Relaxed structures: ZrSSe

Sheets with different numbers of (0001) layers were taken from layered ZrSSe, stacked as in the bulk. Each sheet stands free in vacuum, and its atoms and in-plane lattice relaxed.

A sheet of ZrSSe (P3m1), 1 layer, relaxed in PBE+D3(BJ) (VASP):
3
Lattice="3.7037 0 0 -1.8518 3.2075 0 0 0 16.0538" pbc="T T F"
S 0 2.138 6.504
Zr 0 0 7.905
Se 1.852 1.069 9.552

A sheet of ZrSSe (P3m1), 3 layers, relaxed in PBE+D3(BJ) (VASP):
9
Lattice="3.694 0 0 -1.847 3.1991 0 0 0 27.8214" pbc="T T F"
S 0 2.133 6.486
Zr 0 0 7.892
Se 1.847 1.066 9.538
S 0 2.133 12.386
Zr 0 0 13.79
Se 1.847 1.066 15.434
S 0 2.133 18.284
Zr 0 0 19.687
Se 1.847 1.066 21.337

A sheet of ZrSSe (P3m1), 5 layers, relaxed in PBE+D3(BJ) (VASP):
15
Lattice="3.6919 0 0 -1.846 3.1973 0 0 0 39.589" pbc="T T F"
S 0 2.132 6.484
Zr 0 0 7.891
Se 1.846 1.066 9.538
S 0 2.132 12.383
Zr 0 0 13.788
Se 1.846 1.066 15.433
S 0 2.132 18.269
Zr 0 0 19.674
Se 1.846 1.066 21.319
S 0 2.132 24.156
Zr 0 0 25.56
Se 1.846 1.066 27.205
S 0 2.132 30.052
Zr 0 0 31.457
Se 1.846 1.066 33.107
